Relaxed structures: TaV5Nb

Hydrostatic pressure was applied to TaV5Nb. The atoms and the lattice relaxed at each pressure.

TaV5Nb (P-1), at 5 GPa, relaxed in r2SCAN:
{"group": "P-1", "cell": {"a": 5.32, "b": 6.796, "c": 6.853, "alpha": 113.56, "beta": 104.73, "gamma": 104.98}, "sites": [["Nb", "1a", 0, 0, 0], ["Nb", "1d", 0.5, 0, 0], ["Ta", "2i", 0.1388, 0.8539, 0.5623], ["V", "2i", 0.0799, 0.4307, 0.2785], ["V", "2i", 0.2282, 0.3086, 0.8679], ["V", "2i", 0.2827, 0.7035, 0.1462], ["V", "2i", 0.3681, 0.1577, 0.4386], ["V", "2i", 0.4236, 0.5618, 0.7078]]}

TaV5Nb (P-1), at 5 GPa, relaxed in PBEsol:
{"group": "P-1", "cell": {"a": 5.279, "b": 6.749, "c": 6.796, "alpha": 113.54, "beta": 104.64, "gamma": 105.07}, "sites": [["Nb", "1a", 0, 0, 0], ["Nb", "1d", 0.5, 0, 0], ["Ta", "2i", 0.1395, 0.854, 0.5621], ["V", "2i", 0.0797, 0.4307, 0.2793], ["V", "2i", 0.227, 0.3072, 0.868], ["V", "2i", 0.2828, 0.7033, 0.1446], ["V", "2i", 0.3672, 0.1571, 0.4382], ["V", "2i", 0.4243, 0.5622, 0.7083]]}

TaV5Nb (P-1), at 10 GPa, relaxed in r2SCAN:
{"group": "P-1", "cell": {"a": 5.279, "b": 6.744, "c": 6.8, "alpha": 113.01, "beta": 105.4, "gamma": 105.0}, "sites": [["Nb", "1a", 0, 0, 0], ["Nb", "1d", 0.5, 0, 0], ["Ta", "2i", 0.4228, 0.7082, 0.5623], ["V", "2i", 0.0707, 0.2809, 0.438], ["V", "2i", 0.1371, 0.5581, 0.8544], ["V", "2i", 0.199, 0.8483, 0.2787], ["V", "2i", 0.2843, 0.1458, 0.7077], ["V", "2i", 0.3596, 0.4401, 0.1318]]}

TaV5Nb (P-1), at 10 GPa, relaxed in PBEsol:
{"group": "P-1", "cell": {"a": 5.238, "b": 6.695, "c": 6.743, "alpha": 113.52, "beta": 104.62, "gamma": 105.09}, "sites": [["Nb", "1a", 0, 0, 0], ["Nb", "1d", 0.5, 0, 0], ["Ta", "2i", 0.1399, 0.8541, 0.562], ["V", "2i", 0.0794, 0.4305, 0.2794], ["V", "2i", 0.2267, 0.307, 0.8681], ["V", "2i", 0.2827, 0.7035, 0.1442], ["V", "2i", 0.3667, 0.1567, 0.4378], ["V", "2i", 0.4243, 0.5624, 0.7084]]}

TaV5Nb (P-1), at 20 GPa, relaxed in r2SCAN:
{"group": "P-1", "cell": {"a": 5.207, "b": 6.646, "c": 6.704, "alpha": 112.88, "beta": 105.49, "gamma": 104.97}, "sites": [["Nb", "1a", 0, 0, 0], ["Nb", "1d", 0.5, 0, 0], ["Ta", "2i", 0.4218, 0.7078, 0.5622], ["V", "2i", 0.0711, 0.281, 0.4373], ["V", "2i", 0.1382, 0.5593, 0.8554], ["V", "2i", 0.1996, 0.8491, 0.2789], ["V", "2i", 0.2845, 0.1455, 0.7078], ["V", "2i", 0.3586, 0.4395, 0.1314]]}

TaV5Nb (P-1), at 20 GPa, relaxed in PBEsol:
{"group": "P-1", "cell": {"a": 5.172, "b": 6.594, "c": 6.652, "alpha": 113.5, "beta": 104.47, "gamma": 105.21}, "sites": [["Nb", "1a", 0, 0, 0], ["Nb", "1d", 0.5, 0, 0], ["Ta", "2i", 0.1405, 0.8542, 0.562], ["V", "2i", 0.0789, 0.4303, 0.2797], ["V", "2i", 0.2259, 0.3066, 0.8681], ["V", "2i", 0.2827, 0.7038, 0.1435], ["V", "2i", 0.3661, 0.1562, 0.4371], ["V", "2i", 0.4243, 0.5627, 0.7086]]}
